Relaxed structures: CaGa2Si2O8

In CaGa2Si2O8, every Ga atom was replaced by Al, Sc or In. Each began in the structure of CaGa2Si2O8, and the atoms and the lattice relaxed within its symmetry.

CaAl2Si2O8 (P-3c1), relaxed in PBE (VASP):
{"group": "P-3c1", "cell": {"a": 5.157, "c": 14.931}, "sites": [["Al", "4d", "1/3", "2/3", 0.3584], ["Ca", "2b", 0, 0, 0], ["O", "4d", "1/3", "2/3", 0.2435], ["O", "12g", 0.0132, 0.3908, 0.5971], ["Si", "4d", "1/3", "2/3", 0.1365]]}

CaSc2Si2O8 (P-3c1), held on the lattice of CaGa2Si2O8, relaxed in PBE (VASP):
{"group": "P-3c1", "cell": {"a": 5.22, "c": 15.176}, "sites": [["Ca", "2b", 0, 0, 0], ["O", "4d", "1/3", "2/3", 0.2294], ["O", "12g", 0.0307, 0.375, 0.5891], ["Sc", "4d", "1/3", "2/3", 0.3552], ["Si", "4d", "1/3", "2/3", 0.1232]]}
